Relaxed structures: CaAu2Cd

Films of CaAu2Cd with (110) faces were cut to different thicknesses. Each has the bulk's composition, and bare surfaces. The in-plane lattice was held at the bulk's, and all atoms relaxed.

CaAu2Cd (Fm-3m), relaxed in AM05 (SIESTA):
{"group": "Fm-3m", "cell": {"a": 6.864}, "sites": [["Au", "8c", 0.25, 0.25, 0.25], ["Ca", "4b", 0, 0, 0.5], ["Cd", "4a", 0, 0, 0]]}

The (110) surface of CaAu2Cd (Fm-3m), 4.9 Å film, relaxed in r2SCAN (VASP):
8
Lattice="4.9258 0 0 0 6.9661 0 0 0 15.4321" pbc="T T F"
Ca 2.463 0 6.346
Au 0 1.992 6.512
Au 0 4.975 6.512
Cd 2.463 3.483 6.716
Cd 0 0 8.716
Au 2.463 1.492 8.92
Au 2.463 5.475 8.92
Ca 0 3.483 9.086

The (110) surface of CaAu2Cd (Fm-3m), 4.9 Å film, relaxed in PBEsol (VASP):
8
Lattice="4.8628 0 0 0 6.877 0 0 0 15.4321" pbc="T T F"
Ca 2.431 0 6.324
Au 0 1.967 6.567
Au 0 4.91 6.567
Cd 2.431 3.439 6.722
Cd 0 0 8.71
Au 2.431 1.472 8.865
Au 2.431 5.405 8.865
Ca 0 3.439 9.108

The (110) surface of CaAu2Cd (Fm-3m), 4.9 Å film, relaxed in AM05 (SIESTA):
8
Lattice="4.8533 0 0 0 6.8637 0 0 0 15.4321" pbc="T T F"
Ca 2.427 0 6.301
Au 0 1.915 6.601
Au 0 4.948 6.601
Cd 2.427 3.432 6.668
Cd 0 0 8.764
Au 2.427 1.517 8.831
Au 2.427 5.347 8.831
Ca 0 3.432 9.131

The (110) surface of CaAu2Cd (Fm-3m), 7.3 Å film, relaxed in r2SCAN (VASP):
12
Lattice="4.9258 0 0 0 6.9661 0 0 0 17.8643" pbc="T T F"
Ca 2.463 0 6.336
Au 0 1.924 6.425
Au 0 5.042 6.425
Cd 2.463 3.483 6.632
Cd 0 0 8.932
Au 2.463 1.523 8.932
Ca 0 3.483 8.932
Au 2.463 5.444 8.932
Cd 2.463 3.483 11.232
Au 0 1.924 11.439
Au 0 5.042 11.439
Ca 2.463 0 11.529

The (110) surface of CaAu2Cd (Fm-3m), 7.3 Å film, relaxed in PBEsol (VASP):
12
Lattice="4.8628 0 0 0 6.877 0 0 0 17.8643" pbc="T T F"
Ca 2.431 0 6.342
Au 0 1.877 6.504
Au 0 5 6.504
Cd 2.431 3.439 6.673
Cd 0 0 8.932
Au 2.431 1.503 8.932
Ca 0 3.439 8.932
Au 2.431 5.374 8.932
Cd 2.431 3.439 11.191
Au 0 1.877 11.36
Au 0 5 11.36
Ca 2.431 0 11.522

The (110) surface of CaAu2Cd (Fm-3m), 7.3 Å film, relaxed in AM05 (SIESTA):
12
Lattice="4.8533 0 0 0 6.8637 0 0 0 17.8643" pbc="T T F"
Ca 2.427 0 6.34
Au 0 1.787 6.577
Cd 2.427 3.432 6.65
Au 0 5.077 6.577
Cd 0 0 8.932
Au 2.427 1.55 8.932
Ca 0 3.432 8.932
Au 2.427 5.314 8.932
Cd 2.427 3.432 11.214
Au 0 1.787 11.287
Au 0 5.077 11.287
Ca 2.427 0 11.525

The (110) surface of CaAu2Cd (Fm-3m), 9.7 Å film, relaxed in r2SCAN (VASP):
16
Lattice="4.9258 0 0 0 6.9661 0 0 0 20.2964" pbc="T T F"
Ca 2.463 0 6.213
Cd 2.463 3.483 6.43
Au 0 1.943 6.493
Au 0 5.023 6.493
Au 2.463 1.623 8.71
Au 2.463 5.343 8.71
Cd 0 0 8.765
Ca 0 3.483 9.059
Ca 2.463 0 11.238
Cd 2.463 3.483 11.531
Au 0 1.86 11.586
Au 0 5.106 11.586
Au 2.463 1.54 13.804
Au 2.463 5.426 13.804
Cd 0 0 13.867
Ca 0 3.483 14.084

The (110) surface of CaAu2Cd (Fm-3m), 9.7 Å film, relaxed in PBEsol (VASP):
16
Lattice="4.8628 0 0 0 6.877 0 0 0 20.2964" pbc="T T F"
Ca 2.431 0 6.223
Cd 2.431 3.439 6.462
Au 0 1.911 6.594
Au 0 4.966 6.594
Au 2.431 1.601 8.693
Au 2.431 5.276 8.693
Cd 0 0 8.836
Ca 0 3.439 9.098
Ca 2.431 0 11.198
Cd 2.431 3.439 11.46
Au 0 1.837 11.603
Au 0 5.04 11.603
Au 2.431 1.527 13.702
Au 2.431 5.35 13.702
Cd 0 0 13.834
Ca 0 3.439 14.074

The (110) surface of CaAu2Cd (Fm-3m), 9.7 Å film, relaxed in AM05 (SIESTA):
16
Lattice="4.8533 0 0 0 6.8637 0 0 0 20.2964" pbc="T T F"
Ca 2.427 0 6.346
Cd 2.427 3.432 6.527
Au 0 1.835 6.633
Au 0 5.029 6.633
Au 2.427 1.668 8.839
Au 2.427 5.196 8.839
Cd 0 0 8.928
Ca 0 3.432 9.039
Ca 2.427 0 11.257
Cd 2.427 3.432 11.369
Au 0 1.764 11.457
Au 0 5.1 11.457
Au 2.427 1.597 13.663
Au 2.427 5.266 13.663
Cd 0 0 13.77
Ca 0 3.432 13.95
